Relaxed structures: Ca2MgAu

One point defect at a time was put into Ca2MgAu: Mg vacancy; Ca-on-Mg antisite; Ca vacancy. The perfect cell has 32 atoms. Its lattice was held, and the atoms relaxed.

Ca2MgAu (P4/mmm), relaxed in r2SCAN:
{"group": "P4/mmm", "cell": {"a": 3.635, "c": 8.261}, "sites": [["Au", "1d", 0.5, 0.5, 0.5], ["Ca", "2g", 0, 0, 0.289], ["Mg", "1c", 0.5, 0.5, 0]]}

Ca2MgAu (P4/mmm), relaxed in PBEsol:
{"group": "P4/mmm", "cell": {"a": 3.604, "c": 8.139}, "sites": [["Au", "1d", 0.5, 0.5, 0.5], ["Ca", "2g", 0, 0, 0.2887], ["Mg", "1c", 0.5, 0.5, 0]]}

A neutral Mg vacancy in Ca2MgAu (P4/mmm), 32-atom cell, relaxed in r2SCAN:
{"group": "I4/mmm", "cell": {"a": 10.282, "c": 16.522}, "sites": [["Au", "4d", 0, 0.5, 0.25], ["Au", "4e", 0, 0, 0.2448], ["Au", "8f", 0.25, 0.25, 0.25], ["Ca", "16n", 0, 0.25, 0.14], ["Ca", "16n", 0, 0.2502, 0.3517], ["Mg", "2b", 0, 0, 0.5], ["Mg", "4c", 0, 0.5, 0], ["Mg", "8h", 0.2345, 0.2345, 0.5]]}

A neutral Mg vacancy in Ca2MgAu (P4/mmm), 32-atom cell, relaxed in PBEsol:
{"group": "I4/mmm", "cell": {"a": 10.194, "c": 16.279}, "sites": [["Au", "4d", 0, 0.5, 0.25], ["Au", "4e", 0, 0, 0.2463], ["Au", "8f", 0.25, 0.25, 0.25], ["Ca", "16n", 0, 0.2495, 0.1402], ["Ca", "16n", 0, 0.2503, 0.3523], ["Mg", "2b", 0, 0, 0.5], ["Mg", "4c", 0, 0.5, 0], ["Mg", "8h", 0.236, 0.236, 0.5]]}

A neutral Ca-on-Mg antisite in Ca2MgAu (P4/mmm), 32-atom cell, relaxed in r2SCAN:
{"group": "I4/mmm", "cell": {"a": 10.282, "c": 16.522}, "sites": [["Au", "4d", 0, 0.5, 0.25], ["Au", "4e", 0, 0, 0.2448], ["Au", "8f", 0.25, 0.25, 0.25], ["Ca", "2a", 0, 0, 0], ["Ca", "16n", 0, 0.2478, 0.3563], ["Ca", "16n", 0, 0.2561, 0.1481], ["Mg", "2b", 0, 0, 0.5], ["Mg", "4c", 0, 0.5, 0], ["Mg", "8h", 0.2489, 0.2489, 0.5]]}

A neutral Ca-on-Mg antisite in Ca2MgAu (P4/mmm), 32-atom cell, relaxed in PBEsol:
{"group": "I4/mmm", "cell": {"a": 10.194, "c": 16.279}, "sites": [["Au", "4d", 0, 0.5, 0.25], ["Au", "4e", 0, 0, 0.245], ["Au", "8f", 0.25, 0.25, 0.25], ["Ca", "2a", 0, 0, 0], ["Ca", "16n", 0, 0.2479, 0.3562], ["Ca", "16n", 0, 0.2556, 0.1475], ["Mg", "2b", 0, 0, 0.5], ["Mg", "4c", 0, 0.5, 0], ["Mg", "8h", 0.2491, 0.2491, 0.5]]}

A neutral Ca vacancy in Ca2MgAu (P4/mmm), 32-atom cell, relaxed in r2SCAN:
{"group": "I4mm", "cell": {"a": 10.282, "c": 16.522}, "sites": [["Au", "8d", 0, 0.2675, 0.7532], ["Au", "8d", 0, 0.2913, 0.2535], ["Ca", "2a", 0, 0, 0.2563], ["Ca", "2a", 0, 0, 0.6561], ["Ca", "2a", 0, 0, 0.8504], ["Ca", "4b", 0, 0.5, 0.1294], ["Ca", "4b", 0, 0.5, 0.3772], ["Ca", "8c", 0.2459, 0.2459, 0.1474], ["Ca", "8c", 0.2465, 0.2465, 0.3594], ["Mg", "8d", 0, 0.2225, 0.5017], ["Mg", "8d", 0, 0.2226, 0.0047]]}
